Tetragonal Mg2ScCu from first principles

The starting structure is a calculated one from the Alexandria database (agm005726028).

Our DFT code relaxed the cell in r2SCAN, with our DFT code's soft PAW datasets, plane waves to 500 eV, Gaussian smearing of 0.1 eV. That geometry also served for the hybrid HSE06 (our DFT code). A copy was also relaxed with PBEsol (our DFT code) and the machine-learned potential PET-OMat-S.

Computing times, on virtual CPUs of a shared AMD EPYC server
Method | k-points | One run
r2SCAN (our DFT code) | 9×9×9 | 54 s on 2 CPUs
r2SCAN (VASP) | 9×9×9 | not given
PBEsol (our DFT code) | 9×9×9 | 51 s on 1 CPU
r2SCAN (our DFT code, second run) | 9×9×9 | 56 s on 1 CPU
HSE06 (our DFT code) | 9×9×9 | 1.9 min on 16 CPUs
PET-OMat-S | n/a | under 1 s on 1 CPU
One run is the wall time to compute the 8-atom cell from scratch, at fixed geometry with those k-points, plus any analysis of its bands, orbitals and charges, which differs between methods.

HSE06 tends to make a metal's bands too wide and its moments too large, so a GGA is often nearer to measurement. The density of states is a broadened average over interpolated bands, and can be 20% or more from the value at the Fermi level itself.

{"space_group": "I4/mmm (No. 139)", "abc_angstrom": [4.469, 4.469, 15.645], "angles": [90, 90, 90], "sites": [["Mg", "4c", 0, 0.5, 0], ["Mg", "4e", 0, 0, 0.353], ["Sc", "4e", 0, 0, 0.1515], ["Cu", "4d", 0, 0.5, 0.25]]}

Property | Method and value
Formation energy (eV/atom) | r2SCAN gives −0.137, PBEsol gives −0.128, PET-OMat-S gives −0.129
Volume per atom (Å³) | r2SCAN gives 19.53, PBEsol gives 19.16, PET-OMat-S gives 19.67
Bulk modulus (GPa) | PBEsol gives 57, PET-OMat-S gives 53
Density of states at E_F (states/eV per atom) | r2SCAN gives 0.67, HSE06 gives 0.57, PBEsol gives 0.72
Shear modulus (GPa) | PBEsol gives 31, PET-OMat-S gives 27
Debye temperature from elasticity (K) | PBEsol gives 373, PET-OMat-S gives 348
Highest phonon at Γ (cm⁻¹) | PBEsol gives 263, PET-OMat-S gives 249

It has no band gap in r2SCAN. It has none in HSE06 either.

At 0 K, PBEsol finds no imaginary vibration at the zone centre.